Magnetic moments of Au2MnSiO4 (Pc)

The starting structure is that of Ag2ZnSiO4 (Pc), with Zn replaced by Mn, and Ag replaced by Au.

Method
VASP relaxed the atoms and the lattice in PBE+U, with PBE PAW potentials (O, Si, Mn_pv, Au), a 520 eV cutoff, Gaussian smearing of 0.05 eV, U = 3.9 eV on Mn d and 5×4×4 k-points along the computed cell's own vectors. r2SCAN was run once at that geometry, with no U, from the same starting spins. The spins are collinear and spin–orbit coupling is left out, so no moment has an orbital part. An atom's moment is the part within a sphere round it, so the atoms' moments needn't add up to the cell's. In a test, such moments on V to Ni lay typically 0.2 to 0.4 μB from measured ordered moments. In a test, a search of spin orders like the one below ended with antiparallel spins for three in four known antiferromagnets, and with parallel ones for seven in eight ferromagnets.

Computing times, on virtual CPUs of a shared server
Method | k-points | Work | Runs | Total CPU time
PBE+U (VASP) | 5×4×4 | 1 cell of 16 atoms, relaxed | 3 | 46 min
r2SCAN (VASP) | 5×4×4 | 1 cell of 16 atoms, fixed geometry | 1 | 38 min
A total includes any relaxation, mostly from another method's geometry, and further runs for band edges, spin states, other properties or references, whose cells and meshes can differ.

The atoms moved far, or the cell changed much in shape, as it relaxed. So its bonds may not be those of the starting structure. The PBE+U formation energy is against the pure elements, each relaxed by the same method but with no U on Mn. It includes the fitted corrections of Wang et al. (2021) that the Materials Project uses: −0.687 eV for each O and −1.668 eV for each Mn. In a test on known compounds, such values lay typically 0.05 eV per atom from measured enthalpies, and over 0.18 in one case of ten. It doesn't show whether the crystal is stable against other compounds.

Structure
The crystal is monoclinic, Pc (No. 7), with a = 5.956 Å, b = 6.528 Å, c = 8.542 Å, β = 131.1°. These and the sites are of the conventional cell, and the computed one has 16 atoms.

Element | Site | Position | Spin moment in PBE+U (μB) | Spin moment in r2SCAN (μB)
O | 2a | 0.5917, 0.7468, 0.2839 | 0.02 | 0.03
O | 2a | 0.3320, 0.2019, 0.9550 | 0.02 | 0.04
O | 2a | 0.1750, 0.4794, 0.1989 | 0.02 | 0.04
O | 2a | 0.0303, 0.1158, 0.5670 | 0.02 | 0.03
Si | 2a | 0.2849, 0.7232, 0.2506 | 0.01 | 0.01
Mn | 2a | 0.0469, 0.2068, 0.0249 | 4.61 | 4.52
Au | 2a | 0.4099, 0.3451, 0.4875 | 0.02 | 0.02
Au | 2a | 0.7063, 0.1887, 0.2612 | 0.02 | 0.02

Results
Net spin moment of the 16-atom cell: PBE+U gives 10.00 μB, r2SCAN gives 10.00 μB
Formation energy: PBE+U gives −1.683 eV/atom
Volume: PBE+U gives 15.65 Å³ per atom

In PBE+U the state given has parallel spins, and a gap at the computed k-points. Its spins started with sizes of 5 μB on Mn. The crystal was first relaxed from a start with parallel spins, and one other pattern of signs was then tried at that geometry. The first state is the one given. The other had antiparallel spins that cancel, and lay within 1 meV per atom of Mn of it, above or below. So small a difference leaves the true order open. The relaxation kept the symmetry of the atoms and their starting spins. Any distortions of under 0.02 Å were then averaged out.